Relaxed structures: CdSn3O4

In CdSn3O4, every Cd atom was replaced by Mg or Sr. Each began in the structure of CdSn3O4, and the atoms and the lattice relaxed within its symmetry.

MgSn3O4 (Cm), unstable to distortion according to a learned potential, relaxed in rev-vdW-DF2 (VASP) (doubtful):
{"group": "Cm", "cell": {"a": 5.04, "b": 4.459, "c": 11.521, "beta": 100.75}, "sites": [["Mg", "2a", 0.3791, 0.5, 0.5085], ["O", "2a", 0.0917, 0.5, 0.0611], ["O", "2a", 0.1902, 0, 0.1936], ["O", "2a", 0.2902, 0, 0.5215], ["O", "2a", 0.3393, 0.5, 0.675], ["Sn", "2a", 0.1256, 0.5, 0.2468], ["Sn", "2a", 0.1446, 0, 0.9943], ["Sn", "2a", 0.4394, 0, 0.7162]]}

SrSn3O4 (Cm), held on the lattice of CdSn3O4, relaxed in rev-vdW-DF2 (VASP):
{"group": "Cm", "cell": {"a": 5.147, "b": 4.57, "c": 11.4, "beta": 99.86}, "sites": [["O", "2a", 0.0723, 0, 0.19], ["O", "2a", 0.4476, 0, 0.5402], ["O", "2a", 0.4623, 0.5, 0.7008], ["O", "2a", 0.4726, 0, 0.049], ["Sn", "2a", 0.0338, 0, 0.9837], ["Sn", "2a", 0.0572, 0.5, 0.731], ["Sn", "2a", 0.4994, 0, 0.2319], ["Sr", "2a", 0.4549, 0.5, 0.4904]]}
